Relaxed structures: PtSi

One point defect at a time was put into PtSi: Pt vacancy; Si-on-Pt antisite. The perfect cell has 32 atoms. Its lattice was held, and the atoms relaxed.

A neutral Si-on-Pt antisite in PtSi (Pnma), 32-atom cell, relaxed in PBEsol (VASP):
32
Lattice="-5.5729 0 -5.9228 5.5729 0 -5.9228 5.5729 -7.219 0" pbc="T T T"
Pt 0.007 -0.896 -10.73
Pt 2.792 -4.472 -9.954
Si 6.671 -6.317 -9.365
Si 0.993 -2.701 -9.4
Si 4.599 -4.524 -8.384
Si -0.974 -0.89 -8.384
Pt 2.801 -2.663 -7.757
Pt 2.705 -6.317 -7.725
Si 8.388 -6.317 -7.545
Pt 5.555 -6.317 -7.102
Pt 0.021 -2.685 -7.074
Pt 5.594 -2.73 -7.074
Si 1.788 -4.481 -6.453
Si -3.785 -0.934 -6.453
Si 7.41 -4.52 -6.378
Si 1.837 -0.894 -6.378
Si -1.785 -2.742 -5.458
Si 3.788 -2.672 -5.458
Si 3.738 -6.317 -5.443
Si 9.354 -6.317 -5.249
Pt 0.007 -4.518 -4.807
Pt 5.574 -4.533 -4.805
Pt 0.001 -0.881 -4.805
Pt 2.788 -4.471 -4.161
Pt -2.785 -0.944 -4.161
Pt 2.792 -0.943 -4.032
Si 0.993 -2.713 -3.477
Si 6.527 -6.317 -3.448
Si 4.591 -4.431 -2.514
Si -0.982 -0.983 -2.514
Pt 2.801 -2.751 -1.834
Pt 5.363 -6.317 -1.203
